Relaxed structures: Cd6SSeTe4

In Cd6SSeTe4, one Te atom in 12 (site 3 of 4) was replaced by P or Sb. All runs used one cell of 36 atoms, in which the atoms and the lattice relaxed.

Cd6SSeTe4 (P3m1), relaxed in optPBE-vdW (VASP):
{"group": "P3m1", "cell": {"a": 4.563, "c": 22.428}, "sites": [["Cd", "1b", "1/3", "2/3", 0.0164], ["Cd", "1b", "1/3", "2/3", 0.3147], ["Cd", "1b", "1/3", "2/3", 0.6654], ["Cd", "1c", "2/3", "1/3", 0.1715], ["Cd", "1c", "2/3", "1/3", 0.4901], ["Cd", "1c", "2/3", "1/3", 0.8407], ["S", "1b", "1/3", "2/3", 0.1996], ["Se", "1c", "2/3", "1/3", 0.0511], ["Te", "1b", "1/3", "2/3", 0.5375], ["Te", "1b", "1/3", "2/3", 0.8879], ["Te", "1c", "2/3", "1/3", 0.3623], ["Te", "1c", "2/3", "1/3", 0.7128]]}

Cd6SSeTe4 (P3m1), relaxed in HSE06 (our DFT code):
{"group": "P3m1", "cell": {"a": 4.514, "c": 22.116}, "sites": [["Cd", "1b", "1/3", "2/3", 0.3344], ["Cd", "1b", "1/3", "2/3", 0.6851], ["Cd", "1b", "1/3", "2/3", 0.9834], ["Cd", "1c", "2/3", "1/3", 0.1592], ["Cd", "1c", "2/3", "1/3", 0.5097], ["Cd", "1c", "2/3", "1/3", 0.8286], ["S", "1b", "1/3", "2/3", 0.8003], ["Se", "1c", "2/3", "1/3", 0.949], ["Te", "1b", "1/3", "2/3", 0.1123], ["Te", "1b", "1/3", "2/3", 0.4627], ["Te", "1c", "2/3", "1/3", 0.2875], ["Te", "1c", "2/3", "1/3", 0.6379]]}

P substituting for Te (site 3 of 4) in Cd6SSeTe4 (P3m1), 1 in 12, relaxed in r2SCAN (our DFT code):
{"group": "P31m", "cell": {"a": 7.727, "c": 22.088}, "sites": [["Cd", "1a", 0, 0, 0.3514], ["Cd", "1a", 0, 0, 0.6851], ["Cd", "1a", 0, 0, 0.9819], ["Cd", "2b", "1/3", "2/3", 0.3375], ["Cd", "2b", "1/3", "2/3", 0.6828], ["Cd", "2b", "1/3", "2/3", 0.9838], ["Cd", "3c", 0, 0.302, 0.5036], ["Cd", "3c", 0, 0.3314, 0.1627], ["Cd", "3c", 0, 0.3345, 0.827], ["P", "1a", 0, 0, 0.464], ["S", "1a", 0, 0, 0.8004], ["S", "2b", "1/3", "2/3", 0.7986], ["Se", "3c", 0, 0.3343, 0.948], ["Te", "1a", 0, 0, 0.1112], ["Te", "2b", "1/3", "2/3", 0.1131], ["Te", "2b", "1/3", "2/3", 0.4647], ["Te", "3c", 0, 0.3252, 0.2897], ["Te", "3c", 0, 0.3316, 0.6341]]}

P substituting for Te (site 3 of 4) in Cd6SSeTe4 (P3m1), 1 in 12, relaxed in PBEsol (our DFT code):
{"group": "P31m", "cell": {"a": 7.645, "c": 21.885}, "sites": [["Cd", "1a", 0, 0, 0.3514], ["Cd", "1a", 0, 0, 0.6851], ["Cd", "1a", 0, 0, 0.9821], ["Cd", "2b", "1/3", "2/3", 0.3376], ["Cd", "2b", "1/3", "2/3", 0.6827], ["Cd", "2b", "1/3", "2/3", 0.9842], ["Cd", "3c", 0, 0.3027, 0.5037], ["Cd", "3c", 0, 0.3313, 0.163], ["Cd", "3c", 0, 0.3345, 0.8268], ["P", "1a", 0, 0, 0.4642], ["S", "1a", 0, 0, 0.8003], ["S", "2b", "1/3", "2/3", 0.7983], ["Se", "3c", 0, 0.3344, 0.948], ["Te", "1a", 0, 0, 0.1112], ["Te", "2b", "1/3", "2/3", 0.1132], ["Te", "2b", "1/3", "2/3", 0.4647], ["Te", "3c", 0, 0.3247, 0.2898], ["Te", "3c", 0, 0.3316, 0.6336]]}

P substituting for Te (site 3 of 4) in Cd6SSeTe4 (P3m1), 1 in 12, relaxed in optPBE-vdW (VASP):
{"group": "P31m", "cell": {"a": 7.819, "c": 22.436}, "sites": [["Cd", "1a", 0, 0, 0.3519], ["Cd", "1a", 0, 0, 0.6848], ["Cd", "1a", 0, 0, 0.9826], ["Cd", "2b", "1/3", "2/3", 0.3375], ["Cd", "2b", "1/3", "2/3", 0.6826], ["Cd", "2b", "1/3", "2/3", 0.9845], ["Cd", "3c", 0, 0.3022, 0.5036], ["Cd", "3c", 0, 0.3313, 0.163], ["Cd", "3c", 0, 0.3344, 0.8272], ["P", "1a", 0, 0, 0.4641], ["S", "1a", 0, 0, 0.7999], ["S", "2b", "1/3", "2/3", 0.7981], ["Se", "3c", 0, 0.3343, 0.948], ["Te", "1a", 0, 0, 0.1113], ["Te", "2b", "1/3", "2/3", 0.1133], ["Te", "2b", "1/3", "2/3", 0.4643], ["Te", "3c", 0, 0.3246, 0.2896], ["Te", "3c", 0, 0.3317, 0.6335]]}

P substituting for Te (site 3 of 4) in Cd6SSeTe4 (P3m1), 1 in 12, relaxed in HSE06 (our DFT code):
{"group": "P31m", "cell": {"a": 7.738, "c": 22.105}, "sites": [["Cd", "1a", 0, 0, 0.0171], ["Cd", "1a", 0, 0, 0.3151], ["Cd", "1a", 0, 0, 0.6499], ["Cd", "2b", "1/3", "2/3", 0.0154], ["Cd", "2b", "1/3", "2/3", 0.3175], ["Cd", "2b", "1/3", "2/3", 0.6632], ["Cd", "3c", 0, 0.6655, 0.1724], ["Cd", "3c", 0, 0.6686, 0.8378], ["Cd", "3c", 0, 0.6981, 0.4955], ["P", "1a", 0, 0, 0.537], ["S", "1a", 0, 0, 0.2002], ["S", "2b", "1/3", "2/3", 0.2021], ["Se", "3c", 0, 0.6658, 0.0517], ["Te", "1a", 0, 0, 0.8882], ["Te", "2b", "1/3", "2/3", 0.5359], ["Te", "2b", "1/3", "2/3", 0.8863], ["Te", "3c", 0, 0.6685, 0.3662], ["Te", "3c", 0, 0.6744, 0.7102]]}

Sb substituting for Te (site 3 of 4) in Cd6SSeTe4 (P3m1), 1 in 12, spin-polarized, relaxed in r2SCAN (our DFT code):
{"group": "P31m", "cell": {"a": 7.777, "c": 22.216}, "sites": [["Cd", "1a", 0, 0, 0.0163], ["Cd", "1a", 0, 0, 0.3145], ["Cd", "1a", 0, 0, 0.6629], ["Cd", "2b", "1/3", "2/3", 0.0172], ["Cd", "2b", "1/3", "2/3", 0.3132], ["Cd", "2b", "1/3", "2/3", 0.6656], ["Cd", "3c", 0, 0.6657, 0.841], ["Cd", "3c", 0, 0.6674, 0.1712], ["Cd", "3c", 0, 0.6751, 0.4895], ["S", "1a", 0, 0, 0.1998], ["S", "2b", "1/3", "2/3", 0.1988], ["Sb", "1a", 0, 0, 0.5392], ["Se", "3c", 0, 0.6671, 0.0515], ["Te", "1a", 0, 0, 0.8883], ["Te", "2b", "1/3", "2/3", 0.5374], ["Te", "2b", "1/3", "2/3", 0.8891], ["Te", "3c", 0, 0.6652, 0.3618], ["Te", "3c", 0, 0.6673, 0.7138]]}

Sb substituting for Te (site 3 of 4) in Cd6SSeTe4 (P3m1), 1 in 12, spin-polarized, relaxed in PBEsol (our DFT code):
{"group": "P31m", "cell": {"a": 7.696, "c": 22.011}, "sites": [["Cd", "1a", 0, 0, 0.016], ["Cd", "1a", 0, 0, 0.3149], ["Cd", "1a", 0, 0, 0.6628], ["Cd", "2b", "1/3", "2/3", 0.0171], ["Cd", "2b", "1/3", "2/3", 0.3132], ["Cd", "2b", "1/3", "2/3", 0.6651], ["Cd", "3c", 0, 0.6655, 0.8406], ["Cd", "3c", 0, 0.6675, 0.1716], ["Cd", "3c", 0, 0.6746, 0.4896], ["S", "1a", 0, 0, 0.2], ["S", "2b", "1/3", "2/3", 0.1987], ["Sb", "1a", 0, 0, 0.5391], ["Se", "3c", 0, 0.6672, 0.0515], ["Te", "1a", 0, 0, 0.8881], ["Te", "2b", "1/3", "2/3", 0.5374], ["Te", "2b", "1/3", "2/3", 0.8891], ["Te", "3c", 0, 0.665, 0.3622], ["Te", "3c", 0, 0.6674, 0.7137]]}

Sb substituting for Te (site 3 of 4) in Cd6SSeTe4 (P3m1), 1 in 12, spin-polarized, relaxed in optPBE-vdW (VASP):
{"group": "P31m", "cell": {"a": 7.872, "c": 22.568}, "sites": [["Cd", "1a", 0, 0, 0.3375], ["Cd", "1a", 0, 0, 0.685], ["Cd", "1a", 0, 0, 0.9844], ["Cd", "2b", "1/3", "2/3", 0.3343], ["Cd", "2b", "1/3", "2/3", 0.6868], ["Cd", "2b", "1/3", "2/3", 0.9835], ["Cd", "3c", 0, 0.3247, 0.5104], ["Cd", "3c", 0, 0.3324, 0.829], ["Cd", "3c", 0, 0.3343, 0.1593], ["S", "1a", 0, 0, 0.7997], ["S", "2b", "1/3", "2/3", 0.8009], ["Sb", "1a", 0, 0, 0.4607], ["Se", "3c", 0, 0.3329, 0.9486], ["Te", "1a", 0, 0, 0.1119], ["Te", "2b", "1/3", "2/3", 0.1111], ["Te", "2b", "1/3", "2/3", 0.4621], ["Te", "3c", 0, 0.3323, 0.2861], ["Te", "3c", 0, 0.3351, 0.6378]]}
